Relaxed structures: PtSb

The crystal structure of PtSb was changed from P63/mmc to zinc blende, rocksalt or wurtzite. The composition was held, and the atoms and the lattice relaxed within each structure's symmetry.

PtSb (F-43m), relaxed in r2SCAN (VASP):
{"group": "F-43m", "cell": {"a": 5.951}, "sites": [["Pt", "4a", 0, 0, 0], ["Sb", "4d", 0.25, 0.25, 0.75]]}

PtSb (F-43m), relaxed in PBEsol (VASP):
{"group": "F-43m", "cell": {"a": 5.925}, "sites": [["Pt", "4a", 0, 0, 0], ["Sb", "4d", 0.25, 0.25, 0.75]]}

PtSb (F-43m), relaxed in LAK (VASP):
{"group": "F-43m", "cell": {"a": 6.059}, "sites": [["Pt", "4a", 0, 0, 0], ["Sb", "4d", 0.25, 0.25, 0.75]]}

PtSb (Fm-3m), relaxed in r2SCAN (VASP):
{"group": "Fm-3m", "cell": {"a": 5.502}, "sites": [["Pt", "4a", 0, 0, 0], ["Sb", "4b", 0, 0, 0.5]]}

PtSb (Fm-3m), relaxed in PBEsol (VASP):
{"group": "Fm-3m", "cell": {"a": 5.469}, "sites": [["Pt", "4a", 0, 0, 0], ["Sb", "4b", 0, 0, 0.5]]}

PtSb (Fm-3m), relaxed in LAK (VASP):
{"group": "Fm-3m", "cell": {"a": 5.599}, "sites": [["Pt", "4a", 0, 0, 0], ["Sb", "4b", 0, 0, 0.5]]}

PtSb (P63/mmc), started as wurtzite, unstable to distortion according to a learned potential, relaxed in r2SCAN (VASP):
{"group": "P6_3/mmc", "cell": {"a": 4.552, "c": 5.487}, "sites": [["Pt", "2d", "1/3", "2/3", 0.75], ["Sb", "2c", "1/3", "2/3", 0.25]]}

PtSb (P63/mmc), started as wurtzite, unstable to distortion according to a learned potential, relaxed in PBEsol (VASP):
{"group": "P6_3/mmc", "cell": {"a": 4.536, "c": 5.449}, "sites": [["Pt", "2d", "1/3", "2/3", 0.75], ["Sb", "2c", "1/3", "2/3", 0.25]]}

PtSb (P63/mmc), started as wurtzite, unstable to distortion according to a learned potential, relaxed in LAK (VASP):
{"group": "P6_3/mmc", "cell": {"a": 4.617, "c": 5.609}, "sites": [["Pt", "2d", "1/3", "2/3", 0.75], ["Sb", "2c", "1/3", "2/3", 0.25]]}
